ScSb3Se2Te4 (R3m)

ScSb3Se2Te4 was derived from BiSb3Se2Te4 (R3m; itself made from BiSb3Te6 by substitution) by replacing Bi by Sc.

VASP relaxed the cell in PBE+D3(BJ), with PBE PAW potentials (Sc_sv, Se, Sb, Te), a 450 eV cutoff, Gaussian smearing of 0.02 eV. A copy was also relaxed with the machine-learned potential MACE-MPA-0+D3(BJ).

Computing times, on virtual CPUs of a shared server
Method | k-points | One run
PBE+D3(BJ) (VASP) | 6×6×6 | 5.1 min on 1 CPU
r2SCAN+rVV10 (VASP) | 6×6×6 | 21 min on 2 CPUs
MACE-MPA-0+D3(BJ) | n/a | under 1 s on 1 CPU
One run is the wall time to compute the 10-atom cell from scratch, at fixed geometry with those k-points, plus any analysis of its bands, orbitals and charges, which differs between methods.

Spin-orbit coupling is left out of the properties listed below, though the crystal holds Te. In PBE+D3(BJ), the conduction edge lies off the points of symmetry and was only roughly located, which at times puts the electron mass 10% or more off.

The crystal is trigonal, R3m (No. 160, hexagonal axes), with a = 4.136 Å, c = 58.996 Å. Its sites are Se 3a (0, 0, 0.8913), 3a (0, 0, 0.1128); Sb 3a (0, 0, 0.2990), 3a (0, 0, 0.7009), 3a (0, 0, 0.1998); Te 3a (0, 0, 0.3972), 3a (0, 0, 0.6022), 3a (0, 0, 0.9995), 3a (0, 0, 0.4978); Sc 3a (0, 0, 0.7995). Sc has 3 Se at 2.67 and 3 Te at 3.03 Å.

Property | PBE+D3(BJ) | MACE-MPA-0+D3(BJ)
Band gap (eV) | 0.30 | n/a
Formation energy (eV/atom) | −0.472 | −0.494
Volume per atom (Å³) | 29.13 | 28.97
Bulk modulus (GPa) | n/a | 33
Harmonic-mean electron mass (m_e) | 0.356 | n/a
Harmonic-mean hole mass (m_e) | 0.26 | n/a

In PBE+D3(BJ) the gap is indirect; the valence edge is mainly Te p and Sb s; the conduction edge is mainly Sb p and Sc d.

At 0 K, MACE-MPA-0+D3(BJ) finds no imaginary vibration in a supercell of 40 atoms.